Relaxed structures: WAsBr

Sheets with different numbers of (0001) layers were taken from layered WAsBr, stacked as in the bulk. Each sheet stands free in vacuum, and its atoms and in-plane lattice relaxed.

WAsBr (P63mc), relaxed in r2SCAN+D3(BJ) (VASP):
{"group": "P6_3mc", "cell": {"a": 3.28, "c": 13.4}, "sites": [["As", "2b", "1/3", "2/3", 0.1208], ["Br", "2b", "1/3", "2/3", 0.3811], ["W", "2a", 0, 0, 0.2481]]}

WAsBr (P63mc), relaxed in rev-vdW-DF2 (VASP):
{"group": "P6_3mc", "cell": {"a": 3.282, "c": 13.409}, "sites": [["As", "2b", "1/3", "2/3", 0.1192], ["Br", "2b", "1/3", "2/3", 0.3824], ["W", "2a", 0, 0, 0.2484]]}

A sheet of WAsBr (P63mc), 1 layer, relaxed in r2SCAN+D3(BJ) (VASP):
3
Lattice="3.2746 0 0 -1.6373 2.8359 0 0 0 16.529" pbc="T T F"
Br 1.637 0.945 6.494
W 0 0 8.301
As 1.637 0.945 10.03

A sheet of WAsBr (P63mc), 1 layer, relaxed in rev-vdW-DF2 (VASP):
3
Lattice="3.2676 0 0 -1.6338 2.8298 0 0 0 16.529" pbc="T T F"
Br 1.634 0.943 6.477
W 0 0 8.295
As 1.634 0.943 10.054

A sheet of WAsBr (P63mc), 2 layers, relaxed in r2SCAN+D3(BJ) (VASP):
6
Lattice="3.2757 0 0 -1.6379 2.8368 0 0 0 23.231" pbc="T T F"
Br 1.638 0.946 6.401
W 0 0 8.216
As 1.638 0.946 9.931
Br 0 1.891 13.298
W 0 0 15.096
As 0 1.891 16.815

A sheet of WAsBr (P63mc), 2 layers, relaxed in rev-vdW-DF2 (VASP):
6
Lattice="3.2747 0 0 -1.6374 2.836 0 0 0 23.231" pbc="T T F"
Br 1.637 0.945 6.396
W 0 0 8.222
As 1.637 0.945 9.965
Br 0 1.891 13.271
W 0 0 15.079
As 0 1.891 16.825

A sheet of WAsBr (P63mc), 3 layers, relaxed in r2SCAN+D3(BJ) (VASP):
9
Lattice="3.278 0 0 -1.639 2.8388 0 0 0 29.9329" pbc="T T F"
Br 1.639 0.946 6.39
W 0 0 8.211
As 1.639 0.946 9.919
Br 0 1.893 13.214
W 0 0 15
As 0 1.893 16.713
Br 1.639 0.946 20.017
W 0 0 21.809
As 1.639 0.946 23.523

A sheet of WAsBr (P63mc), 3 layers, relaxed in rev-vdW-DF2 (VASP):
9
Lattice="3.2759 0 0 -1.6379 2.837 0 0 0 29.9329" pbc="T T F"
Br 1.638 0.946 6.359
W 0 0 8.19
As 1.638 0.946 9.928
Br 0 1.891 13.196
W 0 0 14.999
As 0 1.891 16.741
Br 1.638 0.946 20.01
W 0 0 21.816
As 1.638 0.946 23.557
